Relaxed structures: AuCuSn2

In AuCuSn2, every Au atom was replaced by Co, Ni, Pd or Ag. Each began in the structure of AuCuSn2, and the atoms and the lattice relaxed within its symmetry.

PdCuSn2 (Pnnm), held on the lattice of AuCuSn2, relaxed in PBE (Quantum ESPRESSO):
{"group": "Pnnm", "cell": {"a": 5.322, "b": 7.394, "c": 4.381}, "sites": [["Cu", "2a", 0, 0, 0], ["Pd", "2d", 0, 0.5, 0.5], ["Sn", "4g", 0.2441, 0.1604, 0.5]]}
